Relaxed structures: LaRhGa

One point defect at a time was put into LaRhGa: Rh vacancy; La vacancy. The perfect cell has 24 atoms. Its lattice was held, and the atoms relaxed.

LaRhGa (P63/mmc), relaxed in r2SCAN+D3(BJ)+SOC:
{"group": "P6_3/mmc", "cell": {"a": 4.351, "c": 7.996}, "sites": [["Ga", "2c", "1/3", "2/3", 0.25], ["La", "2a", 0, 0, 0], ["Rh", "2d", "1/3", "2/3", 0.75]]}

A neutral Rh vacancy in LaRhGa (P63/mmc), 24-atom cell, relaxed in r2SCAN:
{"group": "P-6m2", "cell": {"a": 8.724, "c": 8.105}, "sites": [["Ga", "1a", 0, 0, 0], ["Ga", "1f", "2/3", "1/3", 0.5], ["Ga", "3j", 0.5003, 0.0006, 0], ["Ga", "3k", 0.1705, 0.341, 0.5], ["La", "2h", "1/3", "2/3", 0.2459], ["La", "6n", 0.3364, 0.1682, 0.2472], ["Rh", "1e", "2/3", "1/3", 0], ["Rh", "3j", 0.1662, 0.3325, 0], ["Rh", "3k", 0.5005, 0.0011, 0.5]]}

A neutral Rh vacancy in LaRhGa (P63/mmc), 24-atom cell, relaxed in PBEsol:
{"group": "P-6m2", "cell": {"a": 8.706, "c": 7.81}, "sites": [["Ga", "1a", 0, 0, 0], ["Ga", "1f", "2/3", "1/3", 0.5], ["Ga", "3j", 0.0005, 0.5003, 0], ["Ga", "3k", 0.1679, 0.3358, 0.5], ["La", "2h", "1/3", "2/3", 0.2479], ["La", "6n", 0.3373, 0.1687, 0.2469], ["Rh", "1e", "2/3", "1/3", 0], ["Rh", "3j", 0.1661, 0.3323, 0], ["Rh", "3k", 0.5001, 0.0002, 0.5]]}

A neutral La vacancy in LaRhGa (P63/mmc), 24-atom cell, relaxed in r2SCAN:
{"group": "P-3m1", "cell": {"a": 8.724, "c": 8.105}, "sites": [["Ga", "2d", "1/3", "2/3", 0.7508], ["Ga", "6i", 0.161, 0.322, 0.2416], ["La", "1b", 0, 0, 0.5], ["La", "3e", 0, 0.5, 0], ["La", "3f", 0, 0.5, 0.5], ["Rh", "2d", "1/3", "2/3", 0.2238], ["Rh", "6i", 0.1696, 0.3392, 0.729]]}

A neutral La vacancy in LaRhGa (P63/mmc), 24-atom cell, relaxed in PBEsol:
{"group": "P-3m1", "cell": {"a": 8.706, "c": 7.81}, "sites": [["Ga", "2d", "1/3", "2/3", 0.7531], ["Ga", "6i", 0.1601, 0.3201, 0.2383], ["La", "1b", 0, 0, 0.5], ["La", "3e", 0, 0.5, 0], ["La", "3f", 0, 0.5, 0.5], ["Rh", "2d", "1/3", "2/3", 0.2237], ["Rh", "6i", 0.1698, 0.3396, 0.7294]]}

A neutral La vacancy in LaRhGa (P63/mmc), 24-atom cell, relaxed in r2SCAN+D3(BJ)+SOC:
{"group": "P-3m1", "cell": {"a": 8.701, "c": 7.996}, "sites": [["Ga", "2d", "1/3", "2/3", 0.7512], ["Ga", "6i", 0.1607, 0.3214, 0.2397], ["La", "1b", 0, 0, 0.5], ["La", "3e", 0, 0.5, 0], ["La", "3f", 0, 0.5, 0.5], ["Rh", "2d", "1/3", "2/3", 0.2257], ["Rh", "6i", 0.1694, 0.3388, 0.7322]]}
